Relaxed structures: MgSiO3

Shear strain was applied to MgSiO3 between [001] and [010]. The strain is the decrease of the right angle between them, in hundredths of a radian. Only the atoms relaxed in the strained cells.

MgSiO3 (Ibam), +1.12% shear strain between [001] and [010], relaxed in r2SCAN:
{"group": "C2/c", "cell": {"a": 12.014, "b": 9.487, "c": 5.468, "beta": 116.43}, "sites": [["Mg", "8f", 0.2477, 0.0022, 0.4984], ["O", "4e", 0, 0.2535, 0.75], ["O", "4e", 0, 0.2543, 0.25], ["O", "8f", 0.1643, 0.1089, 0.1637], ["O", "8f", 0.1691, 0.391, 0.1671], ["Si", "8f", 0.0829, 0.2518, 0.0813]]}

MgSiO3 (Ibam), +1.12% shear strain between [001] and [010], relaxed in PBEsol:
{"group": "C2/c", "cell": {"a": 12.049, "b": 9.51, "c": 5.495, "beta": 116.49}, "sites": [["Mg", "8f", 0.2475, 0.0023, 0.4981], ["O", "4e", 0, 0.2539, 0.75], ["O", "4e", 0, 0.2547, 0.25], ["O", "8f", 0.1641, 0.1085, 0.1634], ["O", "8f", 0.1694, 0.3914, 0.1674], ["Si", "8f", 0.0829, 0.252, 0.0813]]}

MgSiO3 (Ibam), +2.25% shear strain between [001] and [010], relaxed in r2SCAN:
{"group": "C2/c", "cell": {"a": 11.959, "b": 9.487, "c": 5.468, "beta": 115.91}, "sites": [["Mg", "8f", 0.2474, 0.0045, 0.4988], ["O", "4e", 0, 0.2536, 0.75], ["O", "4e", 0, 0.2554, 0.25], ["O", "8f", 0.164, 0.1089, 0.1628], ["O", "8f", 0.1695, 0.391, 0.1654], ["Si", "8f", 0.0829, 0.2521, 0.0798]]}

MgSiO3 (Ibam), +2.25% shear strain between [001] and [010], relaxed in PBEsol:
{"group": "C2/c", "cell": {"a": 11.994, "b": 9.51, "c": 5.495, "beta": 115.97}, "sites": [["Mg", "8f", 0.2473, 0.0046, 0.4986], ["O", "4e", 0, 0.2538, 0.75], ["O", "4e", 0, 0.2555, 0.25], ["O", "8f", 0.1639, 0.1085, 0.1626], ["O", "8f", 0.1696, 0.3914, 0.1656], ["Si", "8f", 0.0829, 0.2521, 0.0798]]}

MgSiO3 (Ibam), +2.25% shear strain between [001] and [010], relaxed in HSE06:
{"group": "C2/c", "cell": {"a": 11.993, "b": 9.473, "c": 5.46, "beta": 115.79}, "sites": [["Mg", "8f", 0.2481, 0.0044, 0.499], ["O", "4e", 0, 0.2527, 0.75], ["O", "4e", 0, 0.2539, 0.25], ["O", "8f", 0.1645, 0.109, 0.1629], ["O", "8f", 0.1684, 0.3911, 0.1649], ["Si", "8f", 0.0828, 0.2516, 0.0797]]}

MgSiO3 (Ibam), +3.38% shear strain between [001] and [010], relaxed in r2SCAN:
{"group": "C2/c", "cell": {"a": 11.904, "b": 9.487, "c": 5.468, "beta": 115.39}, "sites": [["Mg", "8f", 0.2467, 0.0067, 0.4992], ["O", "4e", 0, 0.254, 0.75], ["O", "4e", 0, 0.2574, 0.25], ["O", "8f", 0.1633, 0.1089, 0.162], ["O", "8f", 0.1702, 0.3909, 0.1637], ["Si", "8f", 0.0829, 0.2526, 0.0783]]}

MgSiO3 (Ibam), +3.38% shear strain between [001] and [010], relaxed in PBEsol:
{"group": "C2/c", "cell": {"a": 11.939, "b": 9.51, "c": 5.495, "beta": 115.45}, "sites": [["Mg", "8f", 0.2468, 0.0068, 0.4991], ["O", "4e", 0, 0.254, 0.75], ["O", "4e", 0, 0.2571, 0.25], ["O", "8f", 0.1634, 0.1084, 0.1619], ["O", "8f", 0.1702, 0.3913, 0.1639], ["Si", "8f", 0.083, 0.2525, 0.0783]]}

MgSiO3 (Ibam), +3.38% shear strain between [001] and [010], relaxed in HSE06:
{"group": "C2/c", "cell": {"a": 11.938, "b": 9.473, "c": 5.461, "beta": 115.27}, "sites": [["Mg", "8f", 0.2474, 0.0066, 0.4992], ["O", "4e", 0, 0.2532, 0.75], ["O", "4e", 0, 0.2556, 0.25], ["O", "8f", 0.1638, 0.109, 0.1619], ["O", "8f", 0.1691, 0.3911, 0.1635], ["Si", "8f", 0.0828, 0.2521, 0.0782]]}
